Relaxed structures: ZrO2

The outermost plane of O on both faces of a (001) film of ZrO2 was replaced by S or Se. The film has 9 atoms in its cell. They relaxed, at the in-plane lattice that an earlier step gave it.

A (001) film of ZrO2, about 8 Å thick, relaxed in PBEsol (VASP):
9
Lattice="-2.5655 2.6076 0 -2.5655 -2.6076 0 0 0 20.6256" pbc="T T F"
O -2.042 -1.024 6.713
Zr -3.37 0.314 7.578
O -1.901 1.431 8.413
O -1.623 -1.479 9.455
Zr -2.745 2.238 10.313
O -1.302 1.128 11.171
O -3.59 1.43 12.212
Zr -2.121 0.313 13.048
O -3.45 -1.026 13.913

A (001) film of ZrO2, about 8 Å thick, with S for the outermost O, relaxed in PBEsol (VASP):
9
Lattice="-2.5655 2.6076 0 -2.5655 -2.6076 0 0 0 20.1992" pbc="T T F"
S -1.466 -1.224 5.981
Zr -2.746 0.082 7.577
O -1.465 1.387 8.489
O -1.464 -1.221 9.121
Zr -0.177 0.079 10.099
O -1.461 1.382 11.078
O -1.461 -1.226 11.71
Zr -2.744 0.078 12.622
S -1.461 1.381 14.218

A (001) film of ZrO2, about 8 Å thick, with Se for the outermost O, relaxed in PBEsol (VASP):
9
Lattice="-2.5655 2.6076 0 -2.5655 -2.6076 0 0 0 20.1992" pbc="T T F"
Se -1.478 -1.237 5.823
Zr -2.746 0.081 7.605
O -1.464 1.387 8.524
O -1.463 -1.221 9.101
Zr -0.176 0.079 10.099
O -1.458 1.384 11.098
O -1.458 -1.223 11.674
Zr -2.741 0.081 12.594
Se -1.462 1.388 14.376
